Relaxed structures: LaAlO

In LaAlO, every Al atom was replaced by Sc or Ga. Each began in the structure of LaAlO, and the atoms and the lattice relaxed within its symmetry.

LaAlO (P4/nmm), relaxed in TM (VASP):
{"group": "P4/nmm", "origin": 2, "cell": {"a": 3.955, "c": 8.423}, "sites": [["Al", "2c", 0.25, 0.25, 0.444], ["La", "2c", 0.25, 0.25, 0.8507], ["O", "2a", 0.25, 0.75, 0]]}

LaAlO (P4/nmm), relaxed in HSE06 (VASP):
{"group": "P4/nmm", "origin": 2, "cell": {"a": 3.979, "c": 8.499}, "sites": [["Al", "2c", 0.25, 0.25, 0.4427], ["La", "2c", 0.25, 0.25, 0.8547], ["O", "2a", 0.25, 0.75, 0]]}

LaScO (P4/nmm), unstable to distortion according to a learned potential, relaxed in r2SCAN (VASP):
{"group": "P4/nmm", "origin": 2, "cell": {"a": 4.153, "c": 8.853}, "sites": [["La", "2c", 0.25, 0.25, 0.8675], ["O", "2a", 0.25, 0.75, 0], ["Sc", "2c", 0.25, 0.25, 0.4491]]}

LaScO (P4/nmm), unstable to distortion according to a learned potential, relaxed in TM (VASP):
{"group": "P4/nmm", "origin": 2, "cell": {"a": 4.129, "c": 8.794}, "sites": [["La", "2c", 0.25, 0.25, 0.866], ["O", "2a", 0.25, 0.75, 0], ["Sc", "2c", 0.25, 0.25, 0.4414]]}

LaGaO (P4/nmm), unstable to distortion according to a learned potential, relaxed in r2SCAN (VASP):
{"group": "P4/nmm", "origin": 2, "cell": {"a": 3.988, "c": 8.318}, "sites": [["Ga", "2c", 0.25, 0.25, 0.4399], ["La", "2c", 0.25, 0.25, 0.8507], ["O", "2a", 0.25, 0.75, 0]]}

LaGaO (P4/nmm), unstable to distortion according to a learned potential, relaxed in HSE06 (VASP):
{"group": "P4/nmm", "origin": 2, "cell": {"a": 3.99, "c": 8.367}, "sites": [["Ga", "2c", 0.25, 0.25, 0.4375], ["La", "2c", 0.25, 0.25, 0.853], ["O", "2a", 0.25, 0.75, 0]]}

LaScO (P4/nmm), held on the lattice of LaAlO, relaxed in PBEsol (VASP):
{"group": "P4/nmm", "origin": 2, "cell": {"a": 3.953, "c": 8.391}, "sites": [["La", "2c", 0.25, 0.25, 0.8569], ["O", "2a", 0.25, 0.75, 0], ["Sc", "2c", 0.25, 0.25, 0.4409]]}

LaScO (P4/nmm), held on the lattice of LaAlO, relaxed in r2SCAN (VASP):
{"group": "P4/nmm", "origin": 2, "cell": {"a": 3.994, "c": 8.489}, "sites": [["La", "2c", 0.25, 0.25, 0.8582], ["O", "2a", 0.25, 0.75, 0], ["Sc", "2c", 0.25, 0.25, 0.446]]}

LaScO (P4/nmm), held on the lattice of LaAlO, relaxed in TM (VASP):
{"group": "P4/nmm", "origin": 2, "cell": {"a": 3.954, "c": 8.422}, "sites": [["La", "2c", 0.25, 0.25, 0.8557], ["O", "2a", 0.25, 0.75, 0], ["Sc", "2c", 0.25, 0.25, 0.4375]]}
